Relaxed structures: Li2S

Hydrostatic pressure was applied to Li2S. The atoms and the lattice relaxed at each pressure.

Li2S (Fm-3m), relaxed in WC (SIESTA):
{"group": "Fm-3m", "cell": {"a": 5.719}, "sites": [["Li", "8c", 0.25, 0.25, 0.25], ["S", "4a", 0, 0, 0]]}

Li2S (Fm-3m), at 5 GPa, relaxed in PBEsol (Quantum ESPRESSO):
{"group": "Fm-3m", "cell": {"a": 5.473}, "sites": [["Li", "8c", 0.25, 0.25, 0.25], ["S", "4a", 0, 0, 0]]}

Li2S (Fm-3m), at 5 GPa, relaxed in PBE (VASP):
{"group": "Fm-3m", "cell": {"a": 5.524}, "sites": [["Li", "8c", 0.25, 0.25, 0.25], ["S", "4a", 0, 0, 0]]}

Li2S (Fm-3m), at 5 GPa, relaxed in WC (SIESTA):
{"group": "Fm-3m", "cell": {"a": 5.529}, "sites": [["Li", "8c", 0.25, 0.25, 0.25], ["S", "4a", 0, 0, 0]]}

Li2S (Fm-3m), at 10 GPa, relaxed in PBEsol (Quantum ESPRESSO):
{"group": "Fm-3m", "cell": {"a": 5.342}, "sites": [["Li", "8c", 0.25, 0.25, 0.25], ["S", "4a", 0, 0, 0]]}

Li2S (Fm-3m), at 10 GPa, relaxed in PBE (VASP):
{"group": "Fm-3m", "cell": {"a": 5.39}, "sites": [["Li", "8c", 0.25, 0.25, 0.25], ["S", "4a", 0, 0, 0]]}

Li2S (Fm-3m), at 10 GPa, relaxed in WC (SIESTA):
{"group": "Fm-3m", "cell": {"a": 5.394}, "sites": [["Li", "8c", 0.25, 0.25, 0.25], ["S", "4a", 0, 0, 0]]}

Li2S (Fm-3m), at 15 GPa, relaxed in PBEsol (Quantum ESPRESSO):
{"group": "Fm-3m", "cell": {"a": 5.24}, "sites": [["Li", "8c", 0.25, 0.25, 0.25], ["S", "4a", 0, 0, 0]]}

Li2S (Fm-3m), at 15 GPa, relaxed in PBE (VASP):
{"group": "Fm-3m", "cell": {"a": 5.285}, "sites": [["Li", "8c", 0.25, 0.25, 0.25], ["S", "4a", 0, 0, 0]]}

Li2S (Fm-3m), at 15 GPa, relaxed in WC (SIESTA):
{"group": "Fm-3m", "cell": {"a": 5.288}, "sites": [["Li", "8c", 0.25, 0.25, 0.25], ["S", "4a", 0, 0, 0]]}

Li2S (Fm-3m), at 20 GPa, relaxed in PBEsol (Quantum ESPRESSO):
{"group": "Fm-3m", "cell": {"a": 5.155}, "sites": [["Li", "8c", 0.25, 0.25, 0.25], ["S", "4a", 0, 0, 0]]}

Li2S (Fm-3m), at 20 GPa, relaxed in PBE (VASP):
{"group": "Fm-3m", "cell": {"a": 5.199}, "sites": [["Li", "8c", 0.25, 0.25, 0.25], ["S", "4a", 0, 0, 0]]}

Li2S (Fm-3m), at 20 GPa, relaxed in WC (SIESTA):
{"group": "Fm-3m", "cell": {"a": 5.197}, "sites": [["Li", "8c", 0.25, 0.25, 0.25], ["S", "4a", 0, 0, 0]]}
